Relaxed structures: NbWMoS6

In NbWMoS6, one Nb atom in 4 was replaced by V or Ta. All runs used one cell of 36 atoms, in which the atoms and the lattice relaxed.

V substituting for Nb in NbWMoS6 (P3m1), 1 in 4, spin-polarized, relaxed in r2SCAN+D3(BJ):
{"group": "P3m1", "cell": {"a": 6.426, "c": 18.266}, "sites": [["Mo", "1c", "2/3", "1/3", 0.6671], ["Mo", "3d", 0.1667, 0.3333, 0.6671], ["Nb", "3d", 0.5012, 0.0024, 0.3342], ["S", "1a", 0, 0, 0.583], ["S", "1a", 0, 0, 0.7513], ["S", "1b", "1/3", "2/3", 0.2473], ["S", "1b", "1/3", "2/3", 0.421], ["S", "1c", "2/3", "1/3", 0.0853], ["S", "1c", "2/3", "1/3", 0.9163], ["S", "3d", 0, 0.5, 0.7513], ["S", "3d", 0.1666, 0.3332, 0.9162], ["S", "3d", 0.1667, 0.3335, 0.0851], ["S", "3d", 0.325, 0.1625, 0.249], ["S", "3d", 0.3253, 0.1626, 0.4195], ["S", "3d", 0.5, 0.0001, 0.5829], ["V", "1a", 0, 0, 0.3343], ["W", "1b", "1/3", "2/3", 0.0006], ["W", "3d", 0.3333, 0.1667, 0.0007]]}

V substituting for Nb in NbWMoS6 (P3m1), 1 in 4, spin-polarized, relaxed in rVV10:
{"group": "P3m1", "cell": {"a": 6.516, "c": 18.357}, "sites": [["Mo", "1c", "2/3", "1/3", 0.6671], ["Mo", "3d", 0.1667, 0.3333, 0.6671], ["Nb", "3d", 0.5009, 0.0018, 0.3343], ["S", "1a", 0, 0, 0.5821], ["S", "1a", 0, 0, 0.7521], ["S", "1b", "1/3", "2/3", 0.2469], ["S", "1b", "1/3", "2/3", 0.4217], ["S", "1c", "2/3", "1/3", 0.0862], ["S", "1c", "2/3", "1/3", 0.9153], ["S", "3d", 0, 0.5, 0.7521], ["S", "3d", 0.1666, 0.3332, 0.9152], ["S", "3d", 0.1667, 0.3335, 0.0859], ["S", "3d", 0.3239, 0.1619, 0.2486], ["S", "3d", 0.3241, 0.1621, 0.4201], ["S", "3d", 0.5, 0.0001, 0.5821], ["V", "1a", 0, 0, 0.3343], ["W", "1b", "1/3", "2/3", 0.0005], ["W", "3d", 0.3333, 0.1667, 0.0006]]}

V substituting for Nb in NbWMoS6 (P3m1), 1 in 4, spin-polarized, relaxed in HSE06+D3(BJ):
{"group": "P3m1", "cell": {"a": 6.321, "c": 17.599}, "sites": [["Mo", "1c", "2/3", "1/3", 0.6675], ["Mo", "3d", 0.1667, 0.3333, 0.6675], ["Nb", "3d", 0.5013, 0.0027, 0.3338], ["S", "1a", 0, 0, 0.5805], ["S", "1a", 0, 0, 0.7545], ["S", "1b", "1/3", "2/3", 0.2439], ["S", "1b", "1/3", "2/3", 0.4239], ["S", "1c", "2/3", "1/3", 0.0886], ["S", "1c", "2/3", "1/3", 0.9129], ["S", "3d", 0, 0.5, 0.7545], ["S", "3d", 0.1666, 0.3332, 0.9128], ["S", "3d", 0.1668, 0.3336, 0.0883], ["S", "3d", 0.3256, 0.1628, 0.2457], ["S", "3d", 0.3261, 0.163, 0.4224], ["S", "3d", 0.5, 0.0001, 0.5804], ["V", "1a", 0, 0, 0.334], ["W", "1b", "1/3", "2/3", 0.0004], ["W", "3d", 0.3333, 0.1667, 0.0006]]}

Ta substituting for Nb in NbWMoS6 (P3m1), 1 in 4, relaxed in r2SCAN+D3(BJ):
{"group": "P3m1", "cell": {"a": 6.452, "c": 18.244}, "sites": [["Mo", "1c", "2/3", "1/3", 0.6674], ["Mo", "3d", 0.1667, 0.3333, 0.6674], ["Nb", "3d", 0.0088, 0.5044, 0.3342], ["S", "1a", 0, 0, 0.5833], ["S", "1a", 0, 0, 0.7514], ["S", "1b", "1/3", "2/3", 0.2453], ["S", "1b", "1/3", "2/3", 0.4233], ["S", "1c", "2/3", "1/3", 0.0848], ["S", "1c", "2/3", "1/3", 0.9161], ["S", "3d", 0, 0.5, 0.7514], ["S", "3d", 0.1666, 0.3333, 0.0847], ["S", "3d", 0.1667, 0.3333, 0.9161], ["S", "3d", 0.3334, 0.1667, 0.4203], ["S", "3d", 0.3337, 0.1668, 0.2482], ["S", "3d", 0.5, 0.0001, 0.5834], ["Ta", "1a", 0, 0, 0.3342], ["W", "1b", "1/3", "2/3", 0.0003], ["W", "3d", 0.3334, 0.1667, 0.0004]]}

Ta substituting for Nb in NbWMoS6 (P3m1), 1 in 4, relaxed in rVV10:
{"group": "P3m1", "cell": {"a": 6.539, "c": 18.359}, "sites": [["Mo", "1c", "2/3", "1/3", 0.6677], ["Mo", "3d", 0.1667, 0.3333, 0.6677], ["Nb", "3d", 0.004, 0.502, 0.3343], ["S", "1a", 0, 0, 0.5829], ["S", "1a", 0, 0, 0.7525], ["S", "1b", "1/3", "2/3", 0.2457], ["S", "1b", "1/3", "2/3", 0.4229], ["S", "1c", "2/3", "1/3", 0.0852], ["S", "1c", "2/3", "1/3", 0.9149], ["S", "3d", 0, 0.5, 0.7525], ["S", "3d", 0.1666, 0.3333, 0.0852], ["S", "3d", 0.1667, 0.3333, 0.9149], ["S", "3d", 0.3328, 0.1664, 0.4215], ["S", "3d", 0.333, 0.1665, 0.2471], ["S", "3d", 0.5, 0.0001, 0.5829], ["Ta", "1a", 0, 0, 0.3342], ["W", "1b", "1/3", "2/3", 0], ["W", "3d", 0.3333, 0.1667, 0]]}

Ta substituting for Nb in NbWMoS6 (P3m1), 1 in 4, relaxed in HSE06+D3(BJ):
{"group": "P3m1", "cell": {"a": 6.35, "c": 17.524}, "sites": [["Mo", "1c", "2/3", "1/3", 0.6675], ["Mo", "3d", 0.1666, 0.3333, 0.6675], ["Nb", "3d", 0.0121, 0.506, 0.3341], ["S", "1a", 0, 0, 0.5803], ["S", "1a", 0, 0, 0.7546], ["S", "1b", "1/3", "2/3", 0.2411], ["S", "1b", "1/3", "2/3", 0.4274], ["S", "1c", "2/3", "1/3", 0.0884], ["S", "1c", "2/3", "1/3", 0.9127], ["S", "3d", 0, 0.5, 0.7546], ["S", "3d", 0.1666, 0.3332, 0.0883], ["S", "3d", 0.1666, 0.3333, 0.9127], ["S", "3d", 0.335, 0.1675, 0.4232], ["S", "3d", 0.3354, 0.1677, 0.2451], ["S", "3d", 0.5001, 0.0001, 0.5804], ["Ta", "1a", 0, 0, 0.334], ["W", "1b", "1/3", "2/3", 0.0004], ["W", "3d", 0.3334, 0.1667, 0.0004]]}
